Hexagonal Lu2Ni12P7 from first principles

The starting structure is Materials Project mp-974057.

VASP relaxed the atoms and the lattice in PBE, with PBE PAW potentials (P, Ni_pv, Lu_3), a 520 eV cutoff, Gaussian smearing of 0.1 eV and 4×4×7 k-points along the computed cell's own vectors. The spins are collinear and spin–orbit coupling is left out, so no moment has an orbital part. An atom's moment is the part within a sphere round it, so the atoms' moments needn't add up to the cell's.

Computing times, on virtual CPUs of a shared server
Method | k-points | Work | Runs | Total CPU time
PBE (VASP) | 4×4×7 | 1 cell of 21 atoms, relaxed | 4 | 4.8 h
A total includes any relaxation, mostly from another method's geometry, and further runs for band edges, spin states, other properties or references, whose cells and meshes can differ.

The PBE formation energy is against the pure elements, each relaxed by the same method, and has no fitted corrections. In a test on known compounds, such values lay typically 0.05 eV per atom from measured enthalpies, and over 0.18 in one case of ten. It doesn't show whether the crystal is stable against other compounds.

The crystal is hexagonal (P-6). Its 21-atom cell in fractional coordinates:
a, b, c = 9.001, 9.001, 3.649 Å; α, β, γ = 90°, 90°, 120°
P 0.7798 0.7408 0.5
P 0.2592 0.039 0.5
P 0.961 0.2202 0.5
P 0.0753 0.6269 0
P 0.3731 0.4484 0
P 0.5516 0.9247 0
P 0.6667 0.3333 0
Ni 0.8195 0.6091 0
Ni 0.3909 0.2104 0
Ni 0.7896 0.1805 0
Ni 0.0486 0.7658 0.5
Ni 0.2342 0.2827 0.5
Ni 0.7173 0.9514 0.5
Ni 0.1026 0.3957 0
Ni 0.6043 0.7068 0
Ni 0.2932 0.8974 0
Ni 0.8841 0.4282 0.5
Ni 0.5718 0.4559 0.5
Ni 0.5441 0.1159 0.5
Lu 0 0 0
Lu 0.3333 0.6667 0.5

Spin moments in μB, in the same order of atoms:
PBE: 0.00 0.00 0.00 0.00 0.00 0.00 0.00 0.00 0.00 0.00 0.00 0.00 0.00 0.00 0.00 0.00 0.00 0.00 0.00 0.00 0.00

Property | Method and value
Net spin moment of the 21-atom cell | PBE gives 0.00 μB
Formation energy | PBE gives −0.774 eV/atom
Volume | PBE gives 12.19 Å³ per atom

In PBE the state given has no atom with a moment of 0.1 μB or more, and no gap or one of under 0.1 eV. Its spins started with sizes of 1.5 μB on Ni. The crystal was first relaxed from a start with parallel spins, and two other patterns of signs were then tried at that geometry. Both ended with much the same moments as the first. An order that wasn't tried may lie lower. The relaxation kept the symmetry of the atoms and their starting spins. Any distortions of under 0.02 Å were then averaged out.